Crystal record: PbCaScBiO6 (F-43m)

This crystal was built from BaCaFeBiO6 (F-43m) by replacing Ba by Pb, then replacing Fe by Ti, then replacing Ti by Sc.

We optimised the atoms and lattice with plane-wave PBEsol in VASP, keeping the symmetry. We then ran r2SCAN (VASP) on the result. For comparison we relaxed it with the machine-learned potential SevenNet-l3i5.

Computing times, on virtual CPUs of a shared server
Method | k-points | One run
PBEsol (VASP) | 6×6×6 | 97 s on 1 CPU
r2SCAN (VASP) | 6×6×6 | 2.3 min on 2 CPUs
SevenNet-l3i5 | n/a | under 1 s on 1 CPU
One run is the wall time to compute the 10-atom cell from scratch, at fixed geometry with those k-points, plus any analysis of its bands, orbitals and charges, which differs between methods.

A machine-learned potential finds that this structure, once disturbed, distorts and gains at least 124 meV per atom. Spin-orbit coupling is left out of the properties listed below, though the crystal holds Bi and Pb.

Cubic, F-43m (No. 216), with a = 8.208 Å
O 24f (0, 0, 0.251)
Ca 4d (1/4, 1/4, 3/4)
Sc 4b (0, 0, 1/2)
Pb 4c (1/4, 1/4, 1/4)
Bi 4a (0, 0, 0)

Sc has 6 O at 2.04 Å; Bi has 6 O at 2.06 Å.

Band gap (eV): PBEsol gives 2.20, r2SCAN gives 2.71
Formation energy (eV/atom): PBEsol gives −2.009, SevenNet-l3i5 gives −1.907
Volume per atom (Å³): PBEsol gives 13.83, SevenNet-l3i5 gives 14.39
Harmonic-mean electron mass (m_e): PBEsol gives 0.485, r2SCAN gives 0.492

In PBEsol the gap is nearly direct; the valence edge is mainly O p; the conduction edge is mainly O p, Bi s and Sc d.

At 0 K, SevenNet-l3i5 finds it unstable, with imaginary vibration at the zone centre (down to 211i cm⁻¹).